Relaxed structures: Sn4S3Se5

In Sn4S3Se5, one S atom in 6 (site 3 of 3) was replaced by P, Cl or Br. All runs used one cell of 24 atoms, in which the atoms and the lattice relaxed.

Sn4S3Se5 (P1), relaxed in PBE+D3(BJ) (GPAW):
24
Lattice="-1.6218 3.7737 6.3281 1.6196 3.7737 -6.3287 -12.2851 -1.8832 0.2166" pbc="T T T"
Sn -4.933 1.889 -4.639
Se -0.43 3.773 -4.603
Se -3.656 3.776 -3.174
Sn -11.431 0.004 -2.924
Se -7.049 1.888 -2.944
Sn -11.432 3.777 -2.924
Sn -5.774 0.002 -1.484
S -10.298 1.891 -1.52
Sn -5.775 3.776 -1.485
S -1.078 1.887 -1.406
S -1.08 5.66 -1.406
Se -4.47 1.889 -0.04
Se -4.471 5.663 -0.041
Se -7.852 0.002 0.243
Sn -12.243 1.89 0.215
Se -7.854 3.775 0.243
Sn -12.244 5.664 0.215
S -11.116 0.004 1.64
S -11.118 3.778 1.64
Sn -6.554 1.889 1.69
Se -2.051 3.773 1.726
Se -5.277 3.776 3.154
Se -8.67 1.888 3.384
S -11.918 1.891 4.808

P substituting for S (site 3 of 3) in Sn4S3Se5 (P1), 1 in 6, relaxed in PBE+D3(BJ) (GPAW):
24
Lattice="-1.6233 3.805 6.3986 1.6561 3.8173 -6.3974 -11.7503 -1.9554 0.3953" pbc="T T T"
Sn -4.59 1.89 -4.588
Se -0.426 3.845 -4.632
Sn 0.774 1.907 -3.167
Se -3.303 3.758 -3.079
Se -6.712 1.887 -2.882
Sn -10.848 3.759 -2.769
S -1.066 5.719 -1.453
Sn -5.464 -0.021 -1.407
S -9.768 1.858 -1.379
P -1.171 1.909 -1.445
Sn -5.456 3.791 -1.407
Sn -0.053 0.014 -0.039
Se -4.123 1.883 0.009
Sn -0.033 3.786 -0.046
Se -4.151 5.689 0.044
Se -7.502 0.001 0.373
Se -7.5 3.784 0.37
S -10.621 -0.064 1.829
Sn -6.175 1.887 1.819
S -10.695 3.749 1.802
Se -2.059 3.778 1.769
Se -4.942 3.815 3.311
Se -8.325 1.884 3.503
S -11.405 1.837 5.031

Cl substituting for S (site 3 of 3) in Sn4S3Se5 (P1), 1 in 6, relaxed in PBE+D3(BJ) (GPAW) (doubtful):
24
Lattice="-1.6059 3.8073 6.3654 1.6266 3.8105 -6.3621 -12.203 -1.9372 0.231" pbc="T T T"
Se -0.43 3.807 -4.642
Se -3.61 3.791 -3.213
Se -7.002 1.905 -2.948
Sn -11.377 3.78 -2.924
S -10.242 1.848 -1.501
Sn -5.707 3.791 -1.487
Cl -1.166 1.909 -1.416
S -1.069 5.725 -1.364
Se -4.432 1.875 -0.04
Se -4.418 5.695 -0.045
Se -7.816 -0.016 0.247
Se -7.8 3.797 0.236
Sn -12.084 1.955 0.308
Sn -12.07 5.601 0.311
S -11.041 -0.037 1.629
Sn -6.525 1.883 1.69
S -10.897 3.775 1.698
Se -2.05 3.824 1.727
Sn -6.503 5.696 1.694
Se -5.236 3.777 3.153
Se -8.624 1.876 3.417
Sn -12.872 3.778 3.376
S -11.86 1.893 4.865
Sn -7.348 3.788 4.871

Br substituting for S (site 3 of 3) in Sn4S3Se5 (P1), 1 in 6, relaxed in PBE+D3(BJ) (GPAW):
24
Lattice="-1.6175 3.8079 6.3537 1.6156 3.8095 -6.3551 -12.4114 -1.9014 0.1777" pbc="T T T"
Se -0.409 3.789 -4.62
Se -3.748 3.83 -3.251
Se -7.127 1.918 -2.971
Sn -11.577 3.813 -2.973
S -10.422 1.888 -1.555
Br -1.306 1.903 -1.452
Sn -5.835 3.812 -1.515
S -1.058 5.715 -1.356
Se -4.571 1.901 -0.054
Se -4.549 5.72 -0.074
Se -7.949 -0.01 0.206
Se -7.943 3.82 0.194
Sn -12.27 1.991 0.26
Sn -12.27 5.632 0.26
S -11.221 0.002 1.582
Sn -6.686 1.904 1.649
S -11.082 3.813 1.648
Se -2.028 3.829 1.737
Sn -6.642 5.716 1.657
Se -5.376 3.791 3.104
Sn -13.053 3.812 3.32
Se -8.765 1.891 3.391
S -12.041 1.927 4.801
Sn -7.476 3.807 4.833
